Relaxed structures: BaFeO3

In BaFeO3, every Ba atom was replaced by Ca, Sr, La or Pb. Each began in the structure of BaFeO3, and the atoms and the lattice relaxed within its symmetry.

BaFeO3 (Pm-3m), spin-polarized, relaxed in PBEsol (VASP):
{"group": "Pm-3m", "cell": {"a": 3.904}, "sites": [["Ba", "1a", 0, 0, 0], ["Fe", "1b", 0.5, 0.5, 0.5], ["O", "3c", 0, 0.5, 0.5]]}

PbFeO3 (Pm-3m), spin-polarized, unstable to distortion according to a learned potential, relaxed in PBEsol (VASP):
{"group": "Pm-3m", "cell": {"a": 3.823}, "sites": [["Fe", "1b", 0.5, 0.5, 0.5], ["O", "3c", 0, 0.5, 0.5], ["Pb", "1a", 0, 0, 0]]}

SrFeO3 (Pm-3m), held on the lattice of BaFeO3, spin-polarized, relaxed in PBEsol (VASP):
{"group": "Pm-3m", "cell": {"a": 3.904}, "sites": [["Fe", "1b", 0.5, 0.5, 0.5], ["O", "3c", 0, 0.5, 0.5], ["Sr", "1a", 0, 0, 0]]}
